Relaxed structures: SnGe3

Films of SnGe3 with (100) faces were cut to different thicknesses. Hydrogen caps every broken bond. Indices refer to the conventional cell of the ordered crystal (P2/m). On the cubic axes of the simpler crystal in which Ge and Sn aren't told apart, (100) is of the type {111}. The in-plane lattice was held at the bulk's, and all atoms relaxed.

SnGe3 (P2/m), relaxed in r2SCAN (VASP):
{"group": "P2/m", "cell": {"a": 7.252, "b": 4.179, "c": 7.257, "beta": 109.65}, "sites": [["Ge", "2m", 0.0622, 0, 0.1894], ["Ge", "2m", 0.4279, 0, 0.3214], ["Ge", "2n", 0.0504, 0.5, 0.6823], ["Sn", "2n", 0.4335, 0.5, 0.7996]]}

SnGe3 (P2/m), relaxed in PBEsol (GPAW):
{"group": "P2/m", "cell": {"a": 7.242, "b": 4.176, "c": 7.246, "beta": 109.64}, "sites": [["Ge", "2m", 0.1889, 0, 0.0617], ["Ge", "2m", 0.3207, 0, 0.4276], ["Ge", "2n", 0.3173, 0.5, 0.9497], ["Sn", "2n", 0.2004, 0.5, 0.5669]]}
